Relaxed structures: MgYAg

In MgYAg, one Y atom in 9 was replaced by Ca, Sr or Zr. All runs used one cell of 27 atoms, in which the atoms and the lattice relaxed.

MgYAg (P31m), relaxed in r2SCAN:
{"group": "P31m", "cell": {"a": 7.611, "c": 4.211}, "sites": [["Ag", "1a", 0, 0, 0.4998], ["Ag", "2b", "1/3", "2/3", 0.9997], ["Mg", "3c", 0, 0.7563, 0], ["Y", "3c", 0, 0.4136, 0.5003]]}

MgYAg (P31m), relaxed in PBEsol:
{"group": "P31m", "cell": {"a": 7.537, "c": 4.159}, "sites": [["Ag", "1a", 0, 0, 0.5001], ["Ag", "2b", "1/3", "2/3", 0.0003], ["Mg", "3c", 0, 0.7545, 0], ["Y", "3c", 0, 0.4138, 0.4997]]}

Ca substituting for Y in MgYAg (P31m), 1 in 9, relaxed in r2SCAN:
27
Lattice="3.801 6.5835 -4.2363 3.8148 -6.5907 -4.235 -7.6151 0.0084 -4.235" pbc="T T T"
Ag -0.005 -0.009 -10.591
Ag 3.808 -2.193 -8.472
Mg -0.931 -1.612 -8.497
Mg 1.859 -0.005 -8.463
Mg -0.934 1.607 -8.463
Ag -3.803 2.202 -8.472
Ag 3.825 2.198 -8.431
Ag -0.009 4.411 -8.431
Y 1.584 -2.732 -6.372
Y -3.158 0.006 -6.372
Ag -0.007 -0.012 -6.364
Ca -2.226 -3.855 -6.35
Y 4.464 -0.004 -6.35
Y 1.575 2.728 -6.323
Y -2.235 3.864 -6.35
Ag 3.792 -2.193 -4.27
Ag -3.795 2.188 -4.27
Mg 2.878 -4.979 -4.235
Mg -0.922 -1.596 -4.221
Mg -5.751 0.003 -4.235
Mg 1.845 -0.011 -4.243
Mg -0.933 1.593 -4.243
Mg 2.88 4.988 -4.227
Y 1.565 2.711 -2.155
Y 1.56 -2.708 -2.104
Y -3.125 -0.003 -2.104
Ag 0.007 0.013 -2.105

Ca substituting for Y in MgYAg (P31m), 1 in 9, relaxed in PBEsol:
27
Lattice="3.7622 6.5164 -4.1863 3.7787 -6.5253 -4.1854 -7.5404 0.0098 -4.1854" pbc="T T T"
Ag -0.011 -0.019 -10.466
Ag 3.771 -2.174 -8.375
Mg -0.93 -1.61 -8.389
Mg 1.853 -0.006 -8.366
Mg -0.931 1.601 -8.366
Ag -3.768 2.179 -8.375
Ag 3.79 2.175 -8.33
Ag -0.011 4.369 -8.33
Ca -2.203 -3.817 -6.271
Y 1.567 -2.707 -6.296
Y -3.128 0.004 -6.296
Ag -0.005 -0.009 -6.289
Y 4.417 -0.008 -6.278
Y 1.56 2.702 -6.253
Y -2.216 3.822 -6.278
Mg 2.849 -4.918 -4.182
Ag 3.755 -2.17 -4.219
Mg -0.919 -1.591 -4.172
Mg -5.684 0.008 -4.182
Mg 1.841 -0.008 -4.195
Mg -0.928 1.59 -4.195
Ag -3.757 2.167 -4.219
Mg 2.843 4.924 -4.184
Y 1.551 -2.681 -2.079
Y -3.098 0.003 -2.079
Ag 0.008 0.013 -2.082
Y 1.552 2.688 -2.129

Sr substituting for Y in MgYAg (P31m), 1 in 9, relaxed in r2SCAN:
27
Lattice="3.8171 6.6115 -4.2461 3.8352 -6.6223 -4.2467 -7.6526 0.0103 -4.2467" pbc="T T T"
Ag -0.018 -0.03 -10.631
Mg -0.926 -1.603 -8.556
Mg 1.865 -0.038 -8.457
Mg -0.965 1.596 -8.457
Ag 3.87 2.199 -8.403
Ag -0.031 4.45 -8.403
Sr -2.223 -3.85 -6.355
Y 1.608 -2.76 -6.385
Ag -0.032 -0.055 -6.374
Y -3.194 0.013 -6.385
Y 4.491 -0.005 -6.372
Y -2.25 3.887 -6.372
Y 1.572 2.722 -6.328
Mg 2.883 -5.007 -4.265
Ag 3.797 -2.179 -4.322
Mg -5.778 -0.007 -4.265
Mg 1.851 -0.009 -4.263
Mg -0.933 1.598 -4.263
Ag -3.785 2.199 -4.322
Ag 3.828 2.203 -4.256
Ag -0.007 4.417 -4.256
Mg 2.892 5.009 -4.256
Mg -0.913 -1.581 -4.175
Y 1.573 2.724 -2.183
Y 1.565 -2.712 -2.107
Y -3.131 0 -2.107
Ag 0.022 0.037 -2.107

Sr substituting for Y in MgYAg (P31m), 1 in 9, relaxed in PBEsol:
27
Lattice="3.7757 6.5397 -4.1984 3.796 -6.5522 -4.1997 -7.5723 0.0113 -4.1997" pbc="T T T"
Ag -0.023 -0.04 -10.512
Mg -0.926 -1.603 -8.452
Mg 1.857 -0.035 -8.371
Mg -0.959 1.591 -8.371
Ag 3.83 2.177 -8.31
Ag -0.03 4.405 -8.31
Sr -2.199 -3.809 -6.282
Y 1.587 -2.731 -6.315
Y -3.158 0.009 -6.315
Ag -0.027 -0.046 -6.305
Y 4.439 -0.01 -6.303
Y 1.557 2.696 -6.265
Y -2.228 3.839 -6.303
Ag 3.756 -2.157 -4.272
Ag -3.746 2.174 -4.272
Mg 2.853 -4.941 -4.21
Mg -5.706 0 -4.21
Mg 1.844 -0.006 -4.216
Mg -0.927 1.594 -4.216
Ag 3.785 2.176 -4.21
Ag -0.008 4.366 -4.21
Mg 2.852 4.939 -4.212
Mg -0.91 -1.577 -4.134
Y 1.557 2.696 -2.154
Y 1.554 -2.682 -2.08
Y -3.1 0.005 -2.08
Ag 0.02 0.035 -2.084

Zr substituting for Y in MgYAg (P31m), 1 in 9, relaxed in r2SCAN:
27
Lattice="3.8018 6.5849 -4.1453 3.8082 -6.5893 -4.1462 -7.6106 0.0033 -4.1462" pbc="T T T"
Ag -0.001 -0.002 -10.345
Ag 3.809 -2.198 -8.289
Mg 1.859 0.036 -8.328
Mg -0.898 1.628 -8.328
Ag -3.808 2.199 -8.289
Ag -0.045 -4.382 -8.207
Ag -3.772 -2.23 -8.207
Mg -0.945 -1.637 -8.203
Y 1.585 2.745 -6.254
Zr -2.253 -3.902 -6.222
Y 1.586 -2.708 -6.206
Y -3.138 0.02 -6.206
Y 4.46 -0.005 -6.214
Ag 0.031 0.053 -6.218
Y -2.234 3.86 -6.214
Ag -0.032 -4.392 -4.23
Ag -3.787 -2.224 -4.23
Mg -0.95 -1.645 -4.241
Mg 2.904 -4.979 -4.118
Mg -5.764 0.026 -4.118
Mg 1.872 0 -4.137
Mg -0.936 1.622 -4.137
Mg 2.87 4.972 -4.138
Y 1.571 -2.73 -2.094
Y -3.15 -0.004 -2.094
Ag -0.018 -0.032 -2.092
Y 1.573 2.724 -2.037

Zr substituting for Y in MgYAg (P31m), 1 in 9, relaxed in PBEsol:
27
Lattice="3.7666 6.524 -4.0971 3.7724 -6.5264 -4.0954 -7.5383 0.0038 -4.0954" pbc="T T T"
Ag 0.003 0.005 -10.222
Ag 3.774 -2.174 -8.187
Mg 1.858 0.035 -8.223
Mg -0.899 1.627 -8.223
Ag -3.77 2.181 -8.187
Ag -0.041 -4.339 -8.104
Ag -3.737 -2.205 -8.104
Mg -0.94 -1.627 -8.106
Zr -2.232 -3.867 -6.15
Y 1.571 2.722 -6.174
Y 1.579 -2.678 -6.128
Y -3.109 0.028 -6.128
Y 4.42 -0.003 -6.138
Ag 0.031 0.054 -6.14
Y -2.213 3.827 -6.138
Ag -0.031 -4.353 -4.184
Ag -3.755 -2.203 -4.184
Mg -0.948 -1.641 -4.191
Mg 2.867 -4.923 -4.076
Mg -5.696 0.021 -4.076
Mg 1.87 0.001 -4.083
Mg -0.934 1.62 -4.083
Mg 2.838 4.916 -4.087
Y 1.545 -2.708 -2.073
Y -3.118 -0.016 -2.073
Ag -0.019 -0.033 -2.069
Y 1.56 2.703 -2.013
